Monoclinic NbWRu2O8 from first principles

The starting structure is that of RuO2 (P4_2/mnm), with 1/4 of the Ru replaced by W and 1/4 of the Ru replaced by Nb in one ordered arrangement.

Method
PBE: plane-wave DFT (VASP), gave the structure
PET-OMat-S: machine-learned potential, relaxed for itself
r2SCAN: meta-GGA DFT (VASP), at the PBE geometry

Computing times, on virtual CPUs of a shared server
Method | k-points | One run
PBE (VASP) | 6×10×3 | 3 min on 2 CPUs
r2SCAN (VASP) | 6×10×3 | 2.4 min on 8 CPUs
PET-OMat-S | n/a | under 1 s on 1 CPU
One run is the wall time to compute the 12-atom cell from scratch, at fixed geometry with those k-points, plus any analysis of its bands, orbitals and charges, which differs between methods.

The density of states is a broadened average over interpolated bands, and can be 20% or more from the value at the Fermi level itself.

Structure
Monoclinic, P2/m (No. 10), with a = 4.827 Å, b = 2.913 Å, c = 9.639 Å, β = 90.3°
O 2n (0.199, 1/2, 0.399), 2n (0.796, 1/2, 0.102), 2m (0.297, 0, 0.647), 2m (0.284, 0, 0.142)
Nb 1c (0, 0, 1/2)
Ru 2n (0.500, 1/2, 0.249)
W 1a (0, 0, 0)

Properties
Formation energy (eV/atom): PBE gives −1.671
Volume per atom (Å³): PBE gives 11.29, PET-OMat-S gives 11.49
Bulk modulus (GPa): PET-OMat-S gives 217
Density of states within 0.4 eV of E_F (states/eV per atom): PBE gives 0.58, r2SCAN gives 0.53

It has no band gap in PBE, and the states at the Fermi level are mainly Ru d.

Stability
At 0 K, PET-OMat-S finds it unstable, with imaginary vibration at the zone centre (down to 88i cm⁻¹).